Crystal record: PbSnHgTe3 (Imm2)

The starting structure is that of PbTe (Fm-3m), with 1/3 of the Pb replaced by Sn and 1/3 of the Pb replaced by Hg in one ordered arrangement.

Method
VASP relaxed the cell in r2SCAN, with PBE PAW potentials (Sn_d, Te, Hg, Pb_d), a 450 eV cutoff, Gaussian smearing of 0.1 eV. That geometry also served for the hybrid HSE06 (VASP). A copy was also relaxed with PBEsol (GPAW) and the machine-learned potential PET-OMat-S.

Computing times, on virtual CPUs of a shared Intel Xeon server
Method | k-points | One run
r2SCAN (VASP) | 8×8×8 | not given
PBEsol (GPAW) | 8×8×8 | 3 min on 8 CPUs
v2-sregTM (VASP) | 8×8×8 | not given
HSE06 (VASP) | 8×8×8 | not given
PET-OMat-S | n/a | under 1 s on 1 CPU
One run is the wall time to compute the 6-atom cell from scratch, at fixed geometry with those k-points, plus any analysis of its bands, orbitals and charges, which differs between methods. HSE06 (VASP) takes its exact exchange from every second k-point along each axis.

A machine-learned potential finds that this structure, once disturbed, distorts and gains at least 24 meV per atom. HSE06 tends to make a metal's bands too wide and its moments too large, so a GGA is often nearer to measurement. The density of states is a broadened average over interpolated bands, and can be 20% or more from the value at the Fermi level itself.

Structure
The crystal is orthorhombic (Imm2). Its primitive cell in fractional coordinates:
a, b, c = 4.511, 6.317, 7.73 Å; α, β, γ = 114.12°, 106.97°, 90°
Sn 0.6657 0.1657 0.3314
Te 0.9975 0.9975 0.9949
Te 0.6717 0.6717 0.3435
Te 0.3252 0.3252 0.6505
Hg 0.338 0.838 0.676
Pb 0.0019 0.5019 0.0038

Stability
At 0 K, PET-OMat-S finds a vibration that is very soft or unstable.

Properties
Method | Formation energy (eV/atom) | Volume per atom (Å³) | Density of states at E_F (states/eV per atom)
r2SCAN | −0.253 | 31.75 | 0.34
HSE06 | n/a | n/a | 0.26
PBEsol | −0.222 | 30.24 | 0.35
PET-OMat-S | −0.226 | 32.43 | n/a

It has no band gap in r2SCAN. It has none in HSE06 either.